Trigonal In2TeS from first principles

The starting structure is that of InTe (Fm-3m), with half of the Te replaced by S in one ordered arrangement.

PBEsol: plane-wave DFT (GPAW), gave the structure
PET-OMAD-S: machine-learned potential, relaxed for itself

Computing times, on virtual CPUs of a shared server
Method | k-points | One run
PBEsol (GPAW) | 10×10×10 | 3.7 min on 2 CPUs
r2SCAN+rVV10 (VASP) | 10×10×10 | not given
PET-OMAD-S | n/a | under 1 s on 1 CPU
One run is the wall time to compute the 4-atom cell from scratch, at fixed geometry with those k-points, plus any analysis of its bands, orbitals and charges, which differs between methods.

A machine-learned potential finds that this structure, once disturbed, distorts and gains at least 26 meV per atom. The density of states is a broadened average over interpolated bands, and can be 20% or more from the value at the Fermi level itself. The formation energy's elemental references include the S8 molecule. The Fermi velocity is from interpolated bands, which at times puts it 10 to 20% too low.

The crystal is trigonal (R-3m). Its primitive cell in POSCAR format:
In2TeS
1.0
2.0809 1.2014 6.7084
-2.0809 1.2014 6.7084
0 -2.4028 6.7084
S In Te
1 2 1
Direct
0.5 0.5 0.5
0.2411 0.2411 0.2411
0.7589 0.7589 0.7589
0 0 0

Property | PBEsol | PET-OMAD-S
Formation energy (eV/atom) | −0.343 | −0.353
Volume per atom (Å³) | 25.16 | 25.39
Bulk modulus (GPa) | n/a | 52
Density of states at E_F (states/eV per atom) | 0.50 | n/a
Mean Fermi velocity (10⁵ m/s) | 8.1 | n/a

It has no band gap in PBEsol, and the states at the Fermi level are mainly In s, S p and Te p.

At 0 K, PET-OMAD-S finds it unstable, with imaginary vibration in a supercell of 32 atoms (down to 29i cm⁻¹).